Relaxed structures: Ga7P2As4Sb

One point defect at a time was put into Ga7P2As4Sb: As-on-Ga antisite (site 2 of 7); P-on-Ga antisite (site 7 of 7); Ga-on-As antisite (site 4 of 4). The perfect cell has 42 atoms. Its lattice was held, and the atoms relaxed.

Ga7P2As4Sb (Cm), relaxed in PBEsol (our DFT code):
{"group": "Cm", "cell": {"a": 6.936, "b": 4.004, "c": 23.019, "beta": 95.75}, "sites": [["As", "2a", 0.0319, 0, 0.0959], ["As", "2a", 0.1807, 0, 0.542], ["As", "2a", 0.3949, 0.5, 0.6845], ["As", "2a", 0.4665, 0, 0.3995], ["Ga", "2a", 0.0734, 0.5, 0.7202], ["Ga", "2a", 0.1451, 0, 0.4353], ["Ga", "2a", 0.2103, 0.5, 0.1312], ["Ga", "2a", 0.2848, 0, 0.8544], ["Ga", "2a", 0.3593, 0.5, 0.5778], ["Ga", "2a", 0.4312, 0, 0.2935], ["Ga", "2a", 0.4961, 0.5, 0.9885], ["P", "2a", 0.1078, 0.5, 0.8231], ["P", "2a", 0.3191, 0, 0.9576], ["Sb", "2a", 0.2488, 0.5, 0.2464]]}

Ga7P2As4Sb (Cm), relaxed in r2SCAN (VASP):
{"group": "Cm", "cell": {"a": 6.941, "b": 4.014, "c": 23.06, "beta": 95.78}, "sites": [["As", "2a", 0.0338, 0.5, 0.6009], ["As", "2a", 0.1042, 0, 0.3159], ["As", "2a", 0.319, 0.5, 0.4583], ["As", "2a", 0.4679, 0.5, 0.9035], ["Ga", "2a", 0.0043, 0, 0.0106], ["Ga", "2a", 0.0695, 0.5, 0.7071], ["Ga", "2a", 0.1406, 0, 0.4227], ["Ga", "2a", 0.2152, 0.5, 0.1455], ["Ga", "2a", 0.2895, 0, 0.8678], ["Ga", "2a", 0.3555, 0.5, 0.5653], ["Ga", "2a", 0.4258, 0, 0.2802], ["P", "2a", 0.1813, 0.5, 0.0423], ["P", "2a", 0.3922, 0, 0.1773], ["Sb", "2a", 0.2512, 0, 0.7528]]}

A neutral As-on-Ga antisite (site 2 of 7) in Ga7P2As4Sb (Cm), 42-atom cell, relaxed in PBEsol (our DFT code):
42
Lattice="-0.0003 -6.9351 0.0005 6.0062 -3.4673 -0.0005 1.9993 1.1543 22.9028" pbc="T T T"
Ga 3.995 -6.931 0.325
Ga 2.008 -3.464 0.324
Ga 6.005 -3.477 0.324
P 1.995 -5.777 1.008
P 6.004 -5.786 1.007
P 4.008 -2.309 1.007
Ga 1.995 -5.777 3.367
Ga 6.005 -5.786 3.367
Ga 4.007 -2.31 3.366
P 6.003 -8.092 4.08
P 4.003 -4.624 4.065
P 2.001 -1.156 4.065
Ga 6.004 -8.092 6.428
Ga 4.006 -4.624 6.417
Ga 2.002 -1.154 6.417
As 4.002 -6.934 7.228
As 2.004 -3.466 7.217
As 6.006 -3.469 7.228
Ga 2.001 -3.468 9.649
Ga 4.001 -6.935 9.666
Ga 6.004 -3.47 9.665
As 1.999 -5.774 10.466
As 6.009 -5.784 10.465
As 3.998 -2.315 10.465
Ga 2.001 -5.77 12.904
Ga 6.013 -5.784 12.904
Ga 3.997 -2.316 12.903
As 5.992 -8.099 13.711
As 4.017 -4.631 13.71
As 2.002 -1.141 13.71
Ga 5.982 -8.104 16.134
Ga 4.028 -4.637 16.132
Ga 2.002 -1.128 16.132
Sb 2.002 -3.467 17.103
Sb 4.003 -6.935 17.243
Sb 6.006 -3.468 17.243
Ga 4.001 -6.937 19.88
As 1.998 -3.47 19.895
Ga 6.003 -3.469 19.879
As 1.999 -5.875 20.778
As 5.922 -5.733 20.777
As 4.08 -2.268 20.776

A neutral As-on-Ga antisite (site 2 of 7) in Ga7P2As4Sb (Cm), 42-atom cell, relaxed in r2SCAN (VASP):
42
Lattice="0.0048 -6.9496 -0.0005 6.0162 -3.4789 0.0005 2.0067 1.1586 22.9437" pbc="T T T"
Ga 4.004 -6.946 0.3
Ga 2.013 -3.473 0.299
Ga 6.017 -3.491 0.301
P 2.001 -5.789 1.011
P 6.017 -5.804 1.011
P 4.017 -2.316 1.008
Ga 1.999 -5.791 3.372
Ga 6.015 -5.804 3.373
Ga 4.011 -2.319 3.37
P 6.015 -8.115 4.098
P 4.011 -4.638 4.083
P 2.003 -1.16 4.083
Ga 4.015 -4.636 6.439
Ga 2.006 -1.157 6.439
Ga 6.017 -8.113 6.45
As 2.01 -3.475 7.239
As 4.014 -6.95 7.251
As 6.018 -3.48 7.252
Ga 4.01 -6.954 9.694
Ga 2.005 -3.478 9.677
Ga 6.013 -3.482 9.694
As 2.006 -5.788 10.491
As 6.021 -5.8 10.492
As 4.005 -2.323 10.492
Ga 2.009 -5.783 12.935
Ga 6.027 -5.8 12.935
Ga 4.005 -2.323 12.935
As 6.009 -8.118 13.741
As 4.029 -4.642 13.739
As 2.008 -1.142 13.739
Ga 6.007 -8.119 16.171
Ga 4.049 -4.646 16.168
Ga 2.015 -1.123 16.168
Sb 2.022 -3.467 17.113
Sb 4.025 -6.946 17.261
Sb 6.027 -3.472 17.262
Ga 4.014 -6.952 19.9
As 2.007 -3.476 19.915
Ga 6.017 -3.479 19.901
As 2.011 -5.898 20.799
As 5.928 -5.74 20.8
As 4.1 -2.268 20.796

A neutral P-on-Ga antisite (site 7 of 7) in Ga7P2As4Sb (Cm), 42-atom cell, relaxed in PBEsol (our DFT code):
42
Lattice="-0.0003 -6.9351 0.0005 6.0062 -3.4673 -0.0005 1.9993 1.1543 22.9028" pbc="T T T"
Ga 4.004 -6.939 0.33
Ga 2.005 -3.466 0.33
Ga 6.003 -3.466 0.33
P 2.001 -5.779 0.966
P 6.006 -5.779 0.965
P 4.004 -2.311 1.17
Ga 2.002 -5.779 3.307
Ga 6.006 -5.779 3.306
P 4.004 -2.311 3.47
P 6.083 -8.046 3.978
P 4.005 -4.712 3.977
P 1.926 -1.111 3.977
Ga 6.006 -8.09 6.34
Ga 4.003 -4.626 6.339
Ga 2 -1.155 6.339
As 4.002 -6.938 7.169
As 2.003 -3.467 7.169
As 6.003 -3.467 7.168
Ga 4.002 -6.936 9.629
Ga 2.002 -3.467 9.629
Ga 6.004 -3.468 9.628
As 2 -5.779 10.462
As 6.005 -5.781 10.461
As 4.004 -2.312 10.463
Ga 1.998 -5.778 12.921
Ga 6.005 -5.783 12.921
Ga 4.006 -2.311 12.923
As 4.002 -4.625 13.749
As 2 -1.156 13.749
As 6.005 -8.091 13.766
Ga 6.004 -8.092 16.213
Ga 4.002 -4.625 16.188
Ga 2 -1.157 16.188
Sb 3.993 -6.932 17.279
Sb 2.008 -3.464 17.28
Sb 6.003 -3.478 17.279
Ga 3.988 -6.929 19.93
Ga 2.012 -3.462 19.93
Ga 6.003 -3.484 19.929
As 1.977 -5.768 20.761
As 6.003 -5.806 20.76
As 4.023 -2.301 20.76

A neutral P-on-Ga antisite (site 7 of 7) in Ga7P2As4Sb (Cm), 42-atom cell, relaxed in r2SCAN (VASP):
42
Lattice="0.0048 -6.9496 -0.0005 6.0162 -3.4789 0.0005 2.0067 1.1586 22.9437" pbc="T T T"
Ga 4.012 -6.952 0.31
Ga 2.005 -3.477 0.312
Ga 6.015 -3.481 0.31
P 2.008 -5.793 0.97
P 6.017 -5.796 0.971
P 4.012 -2.318 1.162
Ga 2.008 -5.792 3.316
Ga 6.018 -5.796 3.316
P 4.015 -2.317 3.464
P 6.117 -8.056 4
P 4.017 -4.751 4
P 1.908 -1.099 4
Ga 6.031 -8.105 6.362
Ga 4.02 -4.641 6.36
Ga 2.005 -1.151 6.36
As 4.019 -6.955 7.193
As 2.019 -3.469 7.19
As 6.017 -3.473 7.193
Ga 4.008 -6.958 9.656
Ga 2.004 -3.478 9.654
Ga 6.008 -3.481 9.657
As 2.004 -5.794 10.485
As 6.014 -5.799 10.486
As 4.007 -2.321 10.493
Ga 2.008 -5.79 12.95
Ga 6.02 -5.798 12.95
Ga 4.015 -2.317 12.956
As 6.023 -8.11 13.793
As 4.015 -4.635 13.778
As 2.007 -1.158 13.778
Ga 6.025 -8.109 16.246
Ga 4.015 -4.635 16.224
Ga 2.008 -1.158 16.224
Sb 4.012 -6.946 17.294
Sb 2.02 -3.469 17.297
Sb 6.02 -3.484 17.294
Ga 4.003 -6.946 19.947
Ga 6.016 -3.492 19.947
Ga 2.019 -3.469 19.951
As 1.99 -5.781 20.783
As 6.018 -5.818 20.783
As 4.033 -2.306 20.785

A neutral Ga-on-As antisite (site 4 of 4) in Ga7P2As4Sb (Cm), 42-atom cell, relaxed in PBEsol (our DFT code):
42
Lattice="-0.0003 -6.9351 0.0005 6.0062 -3.4673 -0.0005 1.9993 1.1543 22.9028" pbc="T T T"
Ga 4.001 -6.935 0.246
Ga 2.001 -3.468 0.234
Ga 6.005 -3.47 0.245
P 1.999 -5.776 0.943
P 6.008 -5.783 0.942
P 4 -2.314 0.942
Ga 2 -5.769 3.306
Ga 6.014 -5.786 3.306
Ga 3.994 -2.318 3.305
P 5.993 -8.098 4.017
P 4.015 -4.631 4.016
P 2.001 -1.143 4.016
Ga 6.045 -8.068 6.371
Ga 3.967 -4.602 6.371
Ga 2.002 -1.199 6.371
As 4.003 -6.935 7.226
As 6.006 -3.468 7.225
Ga 2.001 -3.468 7.335
Ga 4.004 -6.935 9.692
Ga 2.003 -3.467 9.703
Ga 6.006 -3.467 9.692
As 2.002 -5.783 10.532
As 6.003 -5.777 10.531
As 4.008 -2.309 10.532
Ga 2.002 -5.8 12.959
Ga 5.988 -5.769 12.958
Ga 4.022 -2.301 12.958
As 6.019 -8.083 13.776
As 3.99 -4.616 13.776
As 2.002 -1.171 13.776
Ga 6.011 -8.088 16.188
Ga 3.996 -4.62 16.188
Ga 2.001 -1.164 16.188
Sb 4.003 -6.935 17.261
Sb 2 -3.468 17.281
Sb 6.005 -3.468 17.261
Ga 4 -6.936 19.888
Ga 1.996 -3.471 19.902
Ga 6.003 -3.47 19.887
As 1.998 -5.784 20.697
As 6 -5.78 20.696
As 4.001 -2.313 20.688

A neutral Ga-on-As antisite (site 4 of 4) in Ga7P2As4Sb (Cm), 42-atom cell, relaxed in r2SCAN (VASP):
42
Lattice="0.0048 -6.9496 -0.0005 6.0162 -3.4789 0.0005 2.0067 1.1586 22.9437" pbc="T T T"
Ga 4.009 -6.953 0.238
Ga 2.004 -3.478 0.228
Ga 6.013 -3.482 0.238
P 2.006 -5.79 0.942
P 6.019 -5.799 0.943
P 4.005 -2.322 0.941
Ga 2.007 -5.781 3.308
Ga 6.027 -5.802 3.308
Ga 4.001 -2.325 3.306
P 6.007 -8.119 4.026
P 4.025 -4.642 4.025
P 2.006 -1.145 4.025
Ga 6.055 -8.091 6.382
Ga 3.981 -4.612 6.382
Ga 2.01 -1.198 6.382
As 4.017 -6.949 7.247
As 6.021 -3.478 7.247
Ga 2.008 -3.475 7.352
Ga 4.013 -6.953 9.72
Ga 2.006 -3.477 9.719
Ga 6.015 -3.479 9.721
As 2.01 -5.796 10.556
As 6.015 -5.793 10.557
As 4.014 -2.317 10.556
Ga 2.015 -5.809 12.985
Ga 6.007 -5.782 12.985
Ga 4.035 -2.305 12.984
As 6.039 -8.101 13.804
As 4.008 -4.624 13.804
As 2.013 -1.169 13.804
Ga 6.028 -8.107 16.218
Ga 4.011 -4.628 16.218
Ga 2.011 -1.164 16.218
Sb 4.02 -6.948 17.287
Sb 2.011 -3.474 17.303
Sb 6.023 -3.476 17.287
Ga 4.01 -6.953 19.92
Ga 2.002 -3.479 19.931
Ga 6.013 -3.482 19.92
As 2.006 -5.796 20.728
As 6.014 -5.796 20.729
As 4.01 -2.32 20.721
